Relaxed structures: Co4Pd3Ni3

In Co4Pd3Ni3, every Pd atom was replaced by Al, In or Pt. Each began in the structure of Co4Pd3Ni3, and the atoms and the lattice relaxed within its symmetry.

Co4Pd3Ni3 (P3m1), spin-polarized, relaxed in r2SCAN:
{"group": "P3m1", "cell": {"a": 2.601, "c": 20.75}, "sites": [["Co", "1a", 0, 0, 0.343], ["Co", "1a", 0, 0, 0.7385], ["Co", "1c", "2/3", "1/3", 0.0628], ["Co", "1c", "2/3", "1/3", 0.2519], ["Ni", "1a", 0, 0, 0.1569], ["Ni", "1a", 0, 0, 0.5526], ["Ni", "1c", "2/3", "1/3", 0.6458], ["Pd", "1a", 0, 0, 0.9596], ["Pd", "1c", "2/3", "1/3", 0.4471], ["Pd", "1c", "2/3", "1/3", 0.8419]]}

Co4Pd3Ni3 (P3m1), spin-polarized, relaxed in r2SCAN+rVV10:
{"group": "P3m1", "cell": {"a": 2.592, "c": 20.661}, "sites": [["Co", "1a", 0, 0, 0.3431], ["Co", "1a", 0, 0, 0.7386], ["Co", "1c", "2/3", "1/3", 0.0626], ["Co", "1c", "2/3", "1/3", 0.2518], ["Ni", "1a", 0, 0, 0.1567], ["Ni", "1a", 0, 0, 0.5526], ["Ni", "1c", "2/3", "1/3", 0.6459], ["Pd", "1a", 0, 0, 0.9594], ["Pd", "1c", "2/3", "1/3", 0.4472], ["Pd", "1c", "2/3", "1/3", 0.8421]]}

Co4Pd3Ni3 (P3m1), spin-polarized, relaxed in HSE06:
{"group": "P3m1", "cell": {"a": 2.672, "c": 21.035}, "sites": [["Co", "1a", 0, 0, 0.3432], ["Co", "1a", 0, 0, 0.7413], ["Co", "1c", "2/3", "1/3", 0.0622], ["Co", "1c", "2/3", "1/3", 0.2518], ["Ni", "1a", 0, 0, 0.1557], ["Ni", "1a", 0, 0, 0.55], ["Ni", "1c", "2/3", "1/3", 0.6456], ["Pd", "1a", 0, 0, 0.9596], ["Pd", "1c", "2/3", "1/3", 0.4461], ["Pd", "1c", "2/3", "1/3", 0.8443]]}

Co4Al3Ni3 (P3m1), spin-polarized, relaxed in PBEsol:
{"group": "P3m1", "cell": {"a": 2.597, "c": 19.735}, "sites": [["Al", "1a", 0, 0, 0.961], ["Al", "1c", "2/3", "1/3", 0.4489], ["Al", "1c", "2/3", "1/3", 0.8396], ["Co", "1a", 0, 0, 0.349], ["Co", "1a", 0, 0, 0.7417], ["Co", "1c", "2/3", "1/3", 0.0586], ["Co", "1c", "2/3", "1/3", 0.2534], ["Ni", "1a", 0, 0, 0.1561], ["Ni", "1a", 0, 0, 0.5459], ["Ni", "1c", "2/3", "1/3", 0.6456]]}

Co4Al3Ni3 (P3m1), spin-polarized, relaxed in HSE06:
{"group": "P3m1", "cell": {"a": 2.686, "c": 20.076}, "sites": [["Al", "1a", 0, 0, 0.9601], ["Al", "1c", "2/3", "1/3", 0.4537], ["Al", "1c", "2/3", "1/3", 0.8395], ["Co", "1a", 0, 0, 0.3512], ["Co", "1a", 0, 0, 0.7416], ["Co", "1c", "2/3", "1/3", 0.0568], ["Co", "1c", "2/3", "1/3", 0.2545], ["Ni", "1a", 0, 0, 0.1546], ["Ni", "1a", 0, 0, 0.5449], ["Ni", "1c", "2/3", "1/3", 0.643]]}

Co4In3Ni3 (P3m1), spin-polarized, unstable to distortion according to a learned potential, relaxed in PBEsol:
{"group": "P3m1", "cell": {"a": 2.764, "c": 21.491}, "sites": [["Co", "1a", 0, 0, 0.3428], ["Co", "1a", 0, 0, 0.7124], ["Co", "1c", "2/3", "1/3", 0.0896], ["Co", "1c", "2/3", "1/3", 0.2597], ["In", "1a", 0, 0, 0.9844], ["In", "1c", "2/3", "1/3", 0.4451], ["In", "1c", "2/3", "1/3", 0.8184], ["Ni", "1a", 0, 0, 0.1741], ["Ni", "1a", 0, 0, 0.5439], ["Ni", "1c", "2/3", "1/3", 0.6295]]}

Co4In3Ni3 (P3m1), spin-polarized, unstable to distortion according to a learned potential, relaxed in HSE06 (doubtful: it relaxed to a cell whose proportions differ from the given one's by over 8%):
{"group": "P3m1", "cell": {"a": 2.924, "c": 21.141}, "sites": [["Co", "1a", 0, 0, 0.3407], ["Co", "1a", 0, 0, 0.7247], ["Co", "1c", "2/3", "1/3", 0.0791], ["Co", "1c", "2/3", "1/3", 0.2559], ["In", "1a", 0, 0, 0.9703], ["In", "1c", "2/3", "1/3", 0.4501], ["In", "1c", "2/3", "1/3", 0.8326], ["Ni", "1a", 0, 0, 0.1653], ["Ni", "1a", 0, 0, 0.5473], ["Ni", "1c", "2/3", "1/3", 0.634]]}

Co4Pt3Ni3 (P3m1), spin-polarized, relaxed in r2SCAN:
{"group": "P3m1", "cell": {"a": 2.629, "c": 20.804}, "sites": [["Co", "1a", 0, 0, 0.3428], ["Co", "1a", 0, 0, 0.7358], ["Co", "1c", "2/3", "1/3", 0.0652], ["Co", "1c", "2/3", "1/3", 0.2524], ["Ni", "1a", 0, 0, 0.1581], ["Ni", "1a", 0, 0, 0.5523], ["Ni", "1c", "2/3", "1/3", 0.6448], ["Pt", "1a", 0, 0, 0.9623], ["Pt", "1c", "2/3", "1/3", 0.4473], ["Pt", "1c", "2/3", "1/3", 0.839]]}

Co4Pt3Ni3 (P3m1), spin-polarized, relaxed in PBEsol:
{"group": "P3m1", "cell": {"a": 2.613, "c": 20.592}, "sites": [["Co", "1a", 0, 0, 0.3425], ["Co", "1a", 0, 0, 0.7369], ["Co", "1c", "2/3", "1/3", 0.065], ["Co", "1c", "2/3", "1/3", 0.2516], ["Ni", "1a", 0, 0, 0.1576], ["Ni", "1a", 0, 0, 0.5521], ["Ni", "1c", "2/3", "1/3", 0.6455], ["Pt", "1a", 0, 0, 0.9618], ["Pt", "1c", "2/3", "1/3", 0.4468], ["Pt", "1c", "2/3", "1/3", 0.8402]]}

Co4Pt3Ni3 (P3m1), spin-polarized, relaxed in r2SCAN+rVV10:
{"group": "P3m1", "cell": {"a": 2.621, "c": 20.709}, "sites": [["Co", "1a", 0, 0, 0.3429], ["Co", "1a", 0, 0, 0.7361], ["Co", "1c", "2/3", "1/3", 0.0649], ["Co", "1c", "2/3", "1/3", 0.2522], ["Ni", "1a", 0, 0, 0.1579], ["Ni", "1a", 0, 0, 0.5524], ["Ni", "1c", "2/3", "1/3", 0.6449], ["Pt", "1a", 0, 0, 0.962], ["Pt", "1c", "2/3", "1/3", 0.4473], ["Pt", "1c", "2/3", "1/3", 0.8394]]}

Co4In3Ni3 (P3m1), held on the lattice of Co4Pd3Ni3, spin-polarized, relaxed in r2SCAN:
{"group": "P3m1", "cell": {"a": 2.602, "c": 20.749}, "sites": [["Co", "1a", 0, 0, 0.3423], ["Co", "1a", 0, 0, 0.7217], ["Co", "1c", "2/3", "1/3", 0.0799], ["Co", "1c", "2/3", "1/3", 0.256], ["In", "1a", 0, 0, 0.9737], ["In", "1c", "2/3", "1/3", 0.4467], ["In", "1c", "2/3", "1/3", 0.8292], ["Ni", "1a", 0, 0, 0.1673], ["Ni", "1a", 0, 0, 0.5478], ["Ni", "1c", "2/3", "1/3", 0.6353]]}

Co4In3Ni3 (P3m1), held on the lattice of Co4Pd3Ni3, spin-polarized, relaxed in PBEsol:
{"group": "P3m1", "cell": {"a": 2.582, "c": 20.57}, "sites": [["Co", "1a", 0, 0, 0.3422], ["Co", "1a", 0, 0, 0.7237], ["Co", "1c", "2/3", "1/3", 0.0788], ["Co", "1c", "2/3", "1/3", 0.2554], ["In", "1a", 0, 0, 0.9731], ["In", "1c", "2/3", "1/3", 0.4461], ["In", "1c", "2/3", "1/3", 0.8294], ["Ni", "1a", 0, 0, 0.1669], ["Ni", "1a", 0, 0, 0.5476], ["Ni", "1c", "2/3", "1/3", 0.6367]]}

Co4In3Ni3 (P3m1), held on the lattice of Co4Pd3Ni3, spin-polarized, relaxed in HSE06:
{"group": "P3m1", "cell": {"a": 2.673, "c": 21.039}, "sites": [["Co", "1a", 0, 0, 0.3421], ["Co", "1a", 0, 0, 0.7254], ["Co", "1c", "2/3", "1/3", 0.0784], ["Co", "1c", "2/3", "1/3", 0.2552], ["In", "1a", 0, 0, 0.9712], ["In", "1c", "2/3", "1/3", 0.4486], ["In", "1c", "2/3", "1/3", 0.8314], ["Ni", "1a", 0, 0, 0.1651], ["Ni", "1a", 0, 0, 0.5475], ["Ni", "1c", "2/3", "1/3", 0.6353]]}
